EuRhPdAl9 (P-6m2)

This crystal was modelled from EuCoPdAl9 (P-6m2; itself made from CaCo2Al9 by substitution) by replacing Co by Rh.

Structure relaxed by PBEsol in the program VASP. Relaxed separately: the machine-learned potential SevenNet-l3i5.

Computing times, on virtual CPUs of a shared server
Method | k-points | Work | Runs | Total CPU time
PBEsol (VASP) | 5×5×9 | 3 cells of 12 atoms, relaxed | 21 | 8 h
SevenNet-l3i5 | n/a | 3 cells of 12 atoms, relaxed, with phonons and elastic constants | 113 | 3.1 min
This crystal was computed as one of a series. A total includes any relaxation, mostly from another method's geometry, and further runs for band edges, spin states, other properties or references, whose cells and meshes can differ.

The density of states is a broadened average over interpolated bands, and can be 20% or more from the value at the Fermi level itself. PBEsol: Without U the 4f levels lie too near the Fermi level. The spins were started parallel, and another order may lie lower.

The crystal is hexagonal (P-6m2). Its primitive cell in fractional coordinates:
a, b, c = 8.092, 8.092, 3.884 Å; α, β, γ = 90°, 90°, 120°
Al 0.4992 0.9984 0
Al 0.4992 0.5008 0
Al 0.0016 0.5008 0
Al 0.2073 0.4147 0.5
Al 0.7971 0.2029 0.5
Al 0.4058 0.2029 0.5
Al 0.5853 0.7927 0.5
Al 0.2073 0.7927 0.5
Al 0.7971 0.5942 0.5
Rh 0.3333 0.6667 0
Pd 0.6667 0.3333 0
Eu 0 0 0

Formation energy (eV/atom): PBEsol gives −0.454, SevenNet-l3i5 gives −0.499
Spin moment per atom (μB): PBEsol gives 0.60
Volume per atom (Å³): PBEsol gives 18.35, SevenNet-l3i5 gives 18.83
Bulk modulus (GPa): SevenNet-l3i5 gives 80
Density of states within 0.4 eV of E_F (states/eV per atom): PBEsol gives 0.51

It has no band gap in PBEsol.

At 0 K, SevenNet-l3i5 finds it unstable, with imaginary vibration in a supercell of 24 atoms (down to 44i cm⁻¹).